Relaxed structures: TlInN2

Biaxial strain was applied to TlInN2 in the (10-10) plane. Positive strain is tensile. The atoms and the rest of the lattice relaxed, so that the only stress is the imposed one.

TlInN2 (P3m1), -1% biaxial strain in the (10-10) plane, relaxed in PBEsol (GPAW):
{"group": "Cm", "cell": {"a": 6.286, "b": 3.557, "c": 11.548, "beta": 90.01}, "sites": [["In", "2a", 0.1674, 0.5, 0.495], ["In", "2a", 0.499, 0.5, 0.2534], ["N", "2a", 0.1685, 0.5, 0.1994], ["N", "2a", 0.1689, 0.5, 0.681], ["N", "2a", 0.4979, 0.5, 0.9396], ["N", "2a", 0.498, 0.5, 0.4401], ["Tl", "2a", 0.1681, 0.5, 0.0049], ["Tl", "2a", 0.4988, 0.5, 0.7466]]}

TlInN2 (P3m1), +1% biaxial strain in the (10-10) plane, relaxed in PBEsol (GPAW):
{"group": "Cm", "cell": {"a": 6.165, "b": 3.629, "c": 11.782, "beta": 90.0}, "sites": [["In", "2a", 0.0009, 0, 0.7455], ["In", "2a", 0.1659, 0.5, 0.5039], ["N", "2a", 0.002, 0, 0.561], ["N", "2a", 0.0021, 0, 0.0615], ["N", "2a", 0.1645, 0.5, 0.3201], ["N", "2a", 0.1648, 0.5, 0.8017], ["Tl", "2a", 0.0012, 0, 0.2523], ["Tl", "2a", 0.1653, 0.5, 0.994]]}

TlInN2 (P3m1), +2% biaxial strain in the (10-10) plane, relaxed in PBEsol (GPAW):
{"group": "Cm", "cell": {"a": 6.109, "b": 3.665, "c": 11.898, "beta": 90.0}, "sites": [["In", "2a", 0.3347, 0, 0.4966], ["In", "2a", 0.4984, 0.5, 0.255], ["N", "2a", 0.3372, 0, 0.1979], ["N", "2a", 0.3376, 0, 0.6794], ["N", "2a", 0.4958, 0.5, 0.938], ["N", "2a", 0.496, 0.5, 0.4385], ["Tl", "2a", 0.3359, 0, 0.0065], ["Tl", "2a", 0.4977, 0.5, 0.7481]]}

TlInN2 (P3m1), +2% biaxial strain in the (10-10) plane, other dimensions held, relaxed in PBEsol (GPAW):
{"group": "Cm", "cell": {"a": 6.224, "b": 3.665, "c": 11.898, "beta": 90.0}, "sites": [["In", "2a", 0.0007, 0, 0.2546], ["In", "2a", 0.166, 0.5, 0.4961], ["N", "2a", 0.0019, 0, 0.439], ["N", "2a", 0.0022, 0, 0.9386], ["N", "2a", 0.1645, 0.5, 0.6798], ["N", "2a", 0.1648, 0.5, 0.1985], ["Tl", "2a", 0.0011, 0, 0.7474], ["Tl", "2a", 0.1655, 0.5, 0.0059]]}
